Relaxed structures: Y3AlC

In Y3AlC, a fraction x of the Y atoms was replaced by La. Every composition used one cell of 10 atoms with 6 of these sites, and the atoms and the lattice relaxed.

La3Y3Al2C2 (Fmmm), relaxed in PBEsol (Quantum ESPRESSO):
{"group": "Fmmm", "cell": {"a": 9.725, "b": 10.031, "c": 10.2}, "sites": [["Al", "8d", 0.25, 0, 0.25], ["C", "8h", 0, 0.2417, 0.5], ["La", "4a", 0, 0, 0], ["La", "8c", 0, 0.25, 0.25], ["Y", "4b", 0, 0, 0.5], ["Y", "8e", 0.25, 0.25, 0]]}

La5YAl2C2 (I4/mmm), unstable to distortion according to a learned potential, relaxed in PBEsol (Quantum ESPRESSO):
{"group": "I4/mmm", "cell": {"a": 7.246, "c": 10.027}, "sites": [["Al", "4c", 0, 0.5, 0], ["C", "4e", 0, 0, 0.2586], ["La", "2a", 0, 0, 0], ["La", "8f", 0.25, 0.25, 0.25], ["Y", "2b", 0, 0, 0.5]]}

La3AlC (Pm-3m), relaxed in r2SCAN (VASP):
{"group": "Pm-3m", "cell": {"a": 5.216}, "sites": [["Al", "1a", 0, 0, 0], ["C", "1b", 0.5, 0.5, 0.5], ["La", "3c", 0, 0.5, 0.5]]}
